Computed properties of LiAg2Sc3O6 (C2/m)

This crystal was modelled from AgGaO2 (R-3m) by replacing 33.3% of the Ag by Li in an ordered pattern, then replacing Ga by Sc.

Method
Structure relaxed by r2SCAN in our DFT code. Also run on that structure: the hybrid HSE06 (our DFT code). Relaxed separately: PBEsol (our DFT code) and the machine-learned potential MACE-MPA-0.

Computing times, on virtual CPUs of a shared AMD EPYC server
Method | k-points | One run
r2SCAN (our DFT code) | 6×6×5 | 82 s on 1 CPU
PBEsol (our DFT code) | 6×6×5 | 61 s on 1 CPU
mTASK (VASP) | 6×6×5 | not given
HSE06 (our DFT code) | 4×4×3 | 49 s on 2 CPUs
DSH (our DFT code) | 4×4×3 | 66 s on 2 CPUs
MACE-MPA-0 | n/a | under 1 s on 1 CPU
One run is the wall time to compute the 12-atom cell from scratch, at fixed geometry with those k-points, plus any analysis of its bands, orbitals and charges, which differs between methods. One run of DSH (our DFT code) leaves out the run for its permittivity.

Structure
data_LiAg2Sc3O6
_symmetry_space_group_name_H-M 'C2/m'
_symmetry_Int_Tables_number 12
_cell_length_a 5.558
_cell_length_b 9.63
_cell_length_c 6.32
_cell_angle_alpha 90
_cell_angle_beta 107.04
_cell_angle_gamma 90
loop_
_atom_site_label
_atom_site_fract_x
_atom_site_fract_y
_atom_site_fract_z
O1 0.1055 0 0.3191
O2 0.1116 0.3334 0.335
Sc1 0 0.5 0.5
Sc2 0 0.1617 0.5
Li1 0 0 0
Ag1 0 0.3333 0

Sc has 6 O at 2.10 to 2.16 Å.

Properties
Property | r2SCAN | HSE06 | PBEsol | MACE-MPA-0
Band gap (eV) | 3.06 | 4.00 | 2.72 | n/a
Formation energy (eV/atom) | −2.681 | n/a | −2.504 | −2.579
Volume per atom (Å³) | 13.48 | n/a | 13.27 | 13.98
Mean static permittivity | 13.3 | n/a | 14.5 | n/a
Bulk modulus (GPa) | n/a | n/a | 126 | 113
Harmonic-mean electron mass (m_e) | 0.710 | n/a | 0.704 | n/a
Mean electronic permittivity | 4.57 | n/a | 5.06 | n/a
Shear modulus (GPa) | n/a | n/a | 35 | 29
Debye temperature from elasticity (K) | n/a | n/a | 387 | 354
Highest TO phonon at Γ (cm⁻¹) | 656 | n/a | 652 | 602

In r2SCAN the gap is nearly direct; the valence edge is mainly Ag d and O p.

Stability
At 0 K, r2SCAN finds no imaginary vibration at the zone centre.